Computed properties of Pt2Si3Ge (Pm)

Pt2Si3Ge was modelled from PtGe2 (Pnnm) by replacing 75% of the Ge by Si in an ordered pattern.

Method
Structure relaxed by r2SCAN in a DFT program. Relaxed separately: PBEsol and the machine-learned potential MACE-MPA-0.

Computing times, on virtual CPUs of a shared AMD EPYC server
Method | k-points | One run
r2SCAN | 7×6×13 | 1.7 min on 1 CPU
PBEsol | 7×6×13 | 66 s on 1 CPU
MACE-MPA-0 | n/a | under 1 s on 1 CPU
One run is the wall time to compute the 6-atom cell from scratch, at fixed geometry with those k-points, plus any analysis of its bands, orbitals and charges, which differs between methods.

The density of states is a broadened average over interpolated bands, and can be 20% or more from the value at the Fermi level itself.

Structure
The crystal is monoclinic (Pm). Its primitive cell in extended XYZ format, in Å:
6
Lattice="5.6562 0.0456 0 0.05 6.0953 0 0 0 2.8538" pbc="T T T"
Si 0.984 2.272 0
Si 3.749 0.771 1.427
Si 1.949 5.368 1.427
Ge 4.782 3.84 0
Pt 0.015 0.059 0
Pt 2.787 3.042 1.427

Stability
At 0 K, r2SCAN finds no imaginary vibration at the zone centre.

Properties
Property | r2SCAN | PBEsol | MACE-MPA-0
Formation energy (eV/atom) | −0.394 | −0.467 | −0.442
Volume per atom (Å³) | 16.40 | 16.16 | 16.75
Bulk modulus (GPa) | n/a | 157 | 153
Density of states within 0.4 eV of E_F (states/eV per atom) | 0.32 | 0.33 | n/a
Shear modulus (GPa) | n/a | 67 | 54
Debye temperature from elasticity (K) | n/a | 353 | 320

It has no band gap in r2SCAN, and the states at the Fermi level are mainly Si p and Pt d.